NaScP2S6 (Fdd2)

The starting structure is a calculated one from the Open Quantum Materials Database.

The geometry is from r2SCAN (our DFT code, 500 eV cutoff) under symmetry constraints. Values from PBEsol (our DFT code) and the machine-learned potential PET-OMat-S follow a separate relaxation.

Computing times, on virtual CPUs of a shared AMD EPYC server
Method | k-points | One run
r2SCAN (our DFT code) | 3×3×3 | 95 s on 1 CPU
r2SCAN (VASP) | 3×3×3 | not given
PBEsol (our DFT code) | 3×3×3 | 50 s on 1 CPU
MS0 (VASP) | 3×3×3 | not given
TPSS (VASP) | 3×3×3 | not given
SCAN0 (VASP) | 2×2×2 | not given
HSE06 (our DFT code) | 2×2×2 | 76 s on 1 CPU
HSE06 (VASP) | 2×2×2 | not given
G0W0@r2SCAN (VASP) | 2×2×2 | not given
PET-OMat-S | n/a | under 1 s on 1 CPU
One run is the wall time to compute the 20-atom cell from scratch, at fixed geometry with those k-points, plus any analysis of its bands, orbitals and charges, which differs between methods.

The formation energy's elemental references include orthorhombic P and the S8 molecule.

Formation energy (eV/atom): r2SCAN gives −1.050, PBEsol gives −0.902, PET-OMat-S gives −0.888
Bulk modulus (GPa): PBEsol gives 15, PET-OMat-S gives 15
Shear modulus (GPa): PBEsol gives 8, PET-OMat-S gives 9

At 0 K, PBEsol finds no imaginary vibration at the zone centre.

data_NaScP2S6
_symmetry_space_group_name_H-M 'Fdd2'
_symmetry_Int_Tables_number 43
_cell_length_a 8.273
_cell_length_b 11.268
_cell_length_c 21.773
_cell_angle_alpha 90
_cell_angle_beta 90
_cell_angle_gamma 90
loop_
_atom_site_label
_atom_site_fract_x
_atom_site_fract_y
_atom_site_fract_z
Na1 0 0 0.9986
P1 0.1406 0.1921 0.4218
S1 0.0023 0.2287 0.3475
S2 0.0258 0.2356 0.5012
S3 0.2244 0.0234 0.4156
Sc1 0 0 0.3338

Na has 6 S at 2.92 to 2.99 Å; Sc has 6 S at 2.59 Å.